Relaxed structures: Li3Sb

One point defect at a time was put into Li3Sb: Li vacancy (next to 8 Li); Li vacancy (next to 4 Li and 4 Sb); Sb vacancy. The perfect cell has 32 atoms. Its lattice was held, and the atoms relaxed.

A neutral Li vacancy (next to 8 Li) in Li3Sb (Fm-3m), 32-atom cell, spin-polarized, relaxed in PBE (GPAW):
{"group": "Fm-3m", "cell": {"a": 13.112}, "sites": [["Li", "4b", 0, 0, 0.5], ["Li", "24d", 0, 0.25, 0.25], ["Li", "32f", 0.1185, 0.1185, 0.1185], ["Li", "32f", 0.1247, 0.1247, 0.3753], ["Sb", "8c", 0.25, 0.25, 0.25], ["Sb", "24e", 0, 0, 0.2542]]}

A neutral Li vacancy (next to 4 Li and 4 Sb) in Li3Sb (Fm-3m), 32-atom cell, spin-polarized, relaxed in PBE (GPAW):
{"group": "F-43m", "cell": {"a": 13.112}, "sites": [["Li", "4a", 0, 0, 0], ["Li", "4b", 0, 0, 0.5], ["Li", "4d", 0.25, 0.25, 0.75], ["Li", "16e", 0.1242, 0.1242, 0.6242], ["Li", "16e", 0.16, 0.16, 0.16], ["Li", "24f", 0, 0, 0.2424], ["Li", "24g", 0.0065, 0.25, 0.75], ["Sb", "16e", 0.1239, 0.1239, 0.3761], ["Sb", "16e", 0.127, 0.127, 0.873]]}

A neutral Sb vacancy in Li3Sb (Fm-3m), 32-atom cell, spin-polarized, relaxed in PBE (GPAW):
{"group": "Fm-3m", "cell": {"a": 13.112}, "sites": [["Li", "8c", 0.25, 0.25, 0.25], ["Li", "24e", 0, 0, 0.2632], ["Li", "32f", 0.1218, 0.1218, 0.1218], ["Li", "32f", 0.1273, 0.1273, 0.3727], ["Sb", "4b", 0, 0, 0.5], ["Sb", "24d", 0, 0.25, 0.25]]}
